KLiCdTe2 (I-4m2)

KLiCdTe2 was derived from KLiMgTe2 (I-4m2) by replacing Mg by Cd.

VASP relaxed the cell in PBEsol, with PBE PAW potentials (Li_sv, K_sv, Cd, Te), a 520 eV cutoff, Gaussian smearing of 0.02 eV. A copy was also relaxed with the hybrid HSE06 (VASP).

Computing times, on virtual CPUs of a shared Intel Xeon server
Method | k-points | One run
PBEsol (VASP) | 6×6×6 | not given
r2SCAN (VASP) | 6×6×6 | not given
TASK (GPAW) | 6×6×6 | 3.1 min on 2 CPUs
N12-SX (VASP) | 4×4×4 | not given
HSE06 (VASP) | 4×4×4 | not given
One run is the wall time to compute the 5-atom cell from scratch, at fixed geometry with those k-points, plus any analysis of its bands, orbitals and charges, which differs between methods. Semilocal runs correct the energies, forces and stresses of N12-SX (VASP) and HSE06 (VASP) for a coarse k-mesh, and a single run's time leaves them out.

Spin-orbit coupling is left out of the properties listed below, though the crystal holds Te. For the thermal conductivity, force constants were fitted to randomly displaced supercells, with k-meshes of their own, for the phonons' Boltzmann equation with three-phonon, four-phonon and isotope scattering. The crystal is perfect, ordered and at its 0 K volume, and conduction and scattering by electrons are left out. With r2SCAN or PBEsol, half of about 90 measured crystals came within a fifth and nine in ten within a factor of 2, not counting the softest and most anharmonic, for which no value is given. Heat that tunnels between modes is added, by Wigner's formula. Where no program gave Born charges under r2SCAN, PBEsol's were used, which in eleven tests changed a value by up to 4%. Where vibrations are sensitive to thermal motion, as here, PBEsol has typically come out a sixth too low. A random alloy can conduct several times less than an ordered one, and tens of times less if its masses differ widely. A learned potential lacks long-range dipole forces, and is typically 10 to 25% from DFT. The HSE06 k-mesh is coarse, which can put its gap about 0.05 eV off.

Property | PBEsol | HSE06
Band gap (eV) | 1.34 | 2.19
Formation energy (eV/atom) | −0.827 | −0.981
Volume per atom (Å³) | 30.19 | 31.70
Mean lattice thermal conductivity at 300 K (W/(m K)) | 0.685 | n/a

In PBEsol the gap is direct; the valence edge is mainly Te p; the conduction edge is mainly Cd s and Te s. In GPAW, PBEsol gives a mean lattice thermal conductivity at 300 K of 0.740 W/(m K). TASK in the program GPAW disagrees on the band gap, giving 2.81 eV.

At 0 K, PBEsol finds no imaginary vibration at the zone centre.

The crystal is tetragonal, I-4m2 (No. 119), with a = 4.495 Å, c = 14.944 Å. Its sites are Li 2c (0, 1/2, 1/4); Cd 2d (1/2, 0, 1/4); K 2a (0, 0, 0); Te 4e (0, 0, 0.3658).